Crystal record: Pb4Ge3Si3 (Imm2)

This crystal was modelled from Sn4Ge3Si3 (Imm2; itself made from Si by substitution) by replacing Sn by Pb.

How was it computed?
We optimised the atoms and lattice with plane-wave r2SCAN in our DFT code, keeping the symmetry. For comparison we relaxed it with the machine-learned potential MACE-MPA-0.

Computing times, on virtual CPUs of a shared AMD EPYC server
Method | k-points | One run
r2SCAN (our DFT code) | 8×8×8 | 4 min on 2 CPUs
r2SCAN (VASP) | 8×8×8 | not given
r2SCAN+rVV10 (our DFT code) | 8×8×8 | 2.7 min on 2 CPUs
HSE06 (our DFT code) | 8×8×8 | 2.5 min on 16 CPUs
HISS (our DFT code) | 8×8×8 | 2.5 min on 16 CPUs
MACE-MPA-0 | n/a | under 1 s on 1 CPU
One run is the wall time to compute the 10-atom cell from scratch, at fixed geometry with those k-points, plus any analysis of its bands, orbitals and charges, which differs between methods.

The density of states is a broadened average over interpolated bands, and can be 20% or more from the value at the Fermi level itself.

What does the calculation predict?
Formation energy (eV/atom): r2SCAN gives 0.284, MACE-MPA-0 gives 0.278
Volume per atom (Å³): r2SCAN gives 28.70, MACE-MPA-0 gives 29.06
Bulk modulus (GPa): MACE-MPA-0 gives 44
Density of states at E_F (states/eV per atom): r2SCAN gives 0.12

It has no band gap in r2SCAN. It has none in HSE06 or HISS either.

What is known of its stability?
At 0 K, MACE-MPA-0 finds no imaginary vibration in a supercell of 40 atoms. In r2SCAN it is unstable against its elements.

Where are the atoms?
Orthorhombic, Imm2 (No. 44), with a = 4.204 Å, b = 4.343 Å, c = 31.439 Å
Si 2b (1/2, 0, 0.3346), 2a (0, 0, 0.2950), 2a (0, 0, 0.5010)
Ge 2b (0, 1/2, 0.2545), 2a (0, 0, 0.7107), 2a (0, 0, 0.1052)
Pb 2a (0, 0, 0.8849), 2b (1/2, 0, 0.1588), 2b (0, 1/2, 0.0536), 2b (0, 1/2, 0.4518)